Relaxed structures: GeSb2Te4

In GeSb2Te4, one Te atom in 16 (next to 3 Ge and 3 Te) was replaced by P or I. All runs used one cell of 28 atoms, in which the atoms and the lattice relaxed.

P substituting for Te (next to 3 Ge and 3 Te) in GeSb2Te4 (R-3m), 1 in 16, relaxed in PBEsol (VASP):
{"group": "R3m", "cell": {"a": 8.403, "c": 38.816}, "sites": [["Ge", "3a", 0, 0, 0.9997], ["Ge", "9b", 0.1859, 0.3718, 0.3378], ["P", "3a", 0, 0, 0.7046], ["Sb", "3a", 0, 0, 0.1364], ["Sb", "3a", 0, 0, 0.8611], ["Sb", "9b", 0.0078, 0.5039, 0.8577], ["Sb", "9b", 0.1699, 0.3397, 0.4751], ["Te", "3a", 0, 0, 0.2922], ["Te", "3a", 0, 0, 0.4313], ["Te", "3a", 0, 0, 0.567], ["Te", "9b", 0.0035, 0.5018, 0.2917], ["Te", "9b", 0.0088, 0.5044, 0.4268], ["Te", "9b", 0.1677, 0.3354, 0.0404], ["Te", "9b", 0.1703, 0.3406, 0.9065]]}

I substituting for Te (next to 3 Ge and 3 Te) in GeSb2Te4 (R-3m), 1 in 16, relaxed in PBEsol (VASP):
{"group": "R3m", "cell": {"a": 8.554, "c": 38.781}, "sites": [["Ge", "3a", 0, 0, 0.0007], ["Ge", "9b", 0.0159, 0.5079, 0.9977], ["I", "3a", 0, 0, 0.7077], ["Sb", "3a", 0, 0, 0.1465], ["Sb", "3a", 0, 0, 0.8545], ["Sb", "9b", 0.007, 0.5035, 0.1412], ["Sb", "9b", 0.171, 0.3419, 0.1932], ["Te", "3a", 0, 0, 0.2899], ["Te", "3a", 0, 0, 0.4262], ["Te", "3a", 0, 0, 0.5754], ["Te", "9b", 0.0012, 0.5006, 0.7079], ["Te", "9b", 0.0058, 0.5029, 0.568], ["Te", "9b", 0.1685, 0.337, 0.625], ["Te", "9b", 0.1713, 0.3427, 0.7667]]}
